Computed properties of Tl3SbSe4 (I-43m)

This crystal was built from Tl3VSe4 (I-43m) by replacing V by Nb, then replacing Nb by Sb.

Method
PBE: plane-wave DFT (GPAW), gave the structure
HSE06@PBE: hybrid DFT (GPAW), at the PBE geometry
PET-OMat-S: machine-learned potential, relaxed for itself

Computing times, on virtual CPUs of a shared server
Method | k-points | One run
PBE (GPAW) | 5×5×5 | 93 s on 2 CPUs
mBJ (VASP) | 5×5×5 | not given
HSE06@PBE (GPAW) | 3×3×3 | 83 s on 4 CPUs
PET-OMat-S | n/a | under 1 s on 1 CPU
One run is the wall time to compute the 8-atom cell from scratch, at fixed geometry with those k-points, plus any analysis of its bands, orbitals and charges, which differs between methods.

A machine-learned potential finds that this structure, once disturbed, distorts and gains at least 6 meV per atom. The HSE06@PBE k-mesh misses a band edge, which was reached by a step of 0.46 eV along the PBE bands. Spin-orbit coupling is left out of the properties listed below, though the crystal holds Tl.

Structure
The crystal is cubic (I-43m). Its primitive cell in POSCAR format:
Tl3SbSe4
1.0
-6.9853 0 0
2.3284 -6.5858 0
2.3284 3.2929 5.7035
Sb Se Tl
1 4 3
Direct
0 0 0
0.6376 0.6376 0.6376
0.3624 0 0
0 0.3624 0
0 0 0.3624
0.5 0.5 0
0.5 0 0.5
0 0.5 0.5

Tl has 8 Se at 3.30 to 3.92 Å; Sb has 4 Se at 2.53 Å.

Properties
Band gap (eV): PBE gives 0.67, HSE06@PBE gives 1.33
Formation energy (eV/atom): PBE gives −0.283, PET-OMat-S gives −0.303
Volume per atom (Å³): PBE gives 32.80, PET-OMat-S gives 33.21
Highest TO phonon at Γ (cm⁻¹): PET-OMat-S gives 226

In PBE the gap is indirect; the valence edge is mainly Se p and Tl s; the conduction edge is mainly Se p and Sb s. Local-orbital PBEsol in the program CP2K disagrees on the band gap, giving 0.00 eV.

Stability
At 0 K, local-orbital PBEsol in the program CP2K finds it unstable, with imaginary vibration at the zone centre (down to 29i cm⁻¹).